Crystal record: Y8As3Te4S (R-3m)

The starting structure is a calculated one from the Alexandria database (agm004718311).

How was it computed?
The geometry is from r2SCAN (our DFT code, 500 eV cutoff) under symmetry constraints. Values from PBEsol (our DFT code), the machine-learned potential PET-OMat-S and the hybrid HSE06 (our DFT code) follow a separate relaxation.

Computing times, on virtual CPUs of a shared Intel Xeon server
Method | k-points | One run
r2SCAN (our DFT code) | 5×5×5 | 3 min on 1 CPU
r2SCAN (VASP) | 5×5×5 | not given
PBEsol (our DFT code) | 5×5×5 | 1.8 min on 1 CPU
LAK (VASP) | 5×5×5 | not given
TM (VASP) | 5×5×5 | not given
HSE06 (our DFT code) | 5×5×5 | 2.2 min on 12 CPUs
PET-OMat-S | n/a | under 1 s on 1 CPU
One run is the wall time to compute the 16-atom cell from scratch, at fixed geometry with those k-points, plus any analysis of its bands, orbitals and charges, which differs between methods.

The formation energy's elemental references include the S8 molecule. HSE06 tends to make a metal's bands too wide and its moments too large, so a GGA is often nearer to measurement. The density of states is a broadened average over interpolated bands, and can be 20% or more from the value at the Fermi level itself. The k-mesh alone can make changes of about 3% in the density of states, so its trend here is hardly resolved.

Where are the atoms?
The crystal is trigonal (R-3m). Its primitive cell in POSCAR format:
Y8As3Te4S
1.0
4.1674 2.4061 7.0532
-4.1674 2.4061 7.0532
0 -4.8122 7.0532
S As Y Te
1 3 8 4
Direct
0.5 0.5 0.5
0 0 0.5
0.5 0 0
0 0.5 0
0.2388 0.2388 0.2388
0.7612 0.7612 0.7612
0.7364 0.2405 0.7364
0.2636 0.7595 0.2636
0.7364 0.7364 0.2405
0.2636 0.2636 0.7595
0.2405 0.7364 0.7364
0.7595 0.2636 0.2636
0 0 0
0.5 0.5 0
0 0.5 0.5
0.5 0 0.5

What does the calculation predict?
Property | r2SCAN | PBEsol | PET-OMat-S | HSE06
Formation energy (eV/atom) | −1.815 | −1.620 | −1.565 | −1.789
Bulk modulus (GPa) | n/a | 76 | 67 | 73
Density of states within 0.4 eV of E_F (states/eV per atom) | 0.36 | 0.37 | n/a | 0.31
Shear modulus (GPa) | n/a | 46 | 37 | 47

What is known of its stability?
At 0 K, PBEsol finds no imaginary vibration at the zone centre.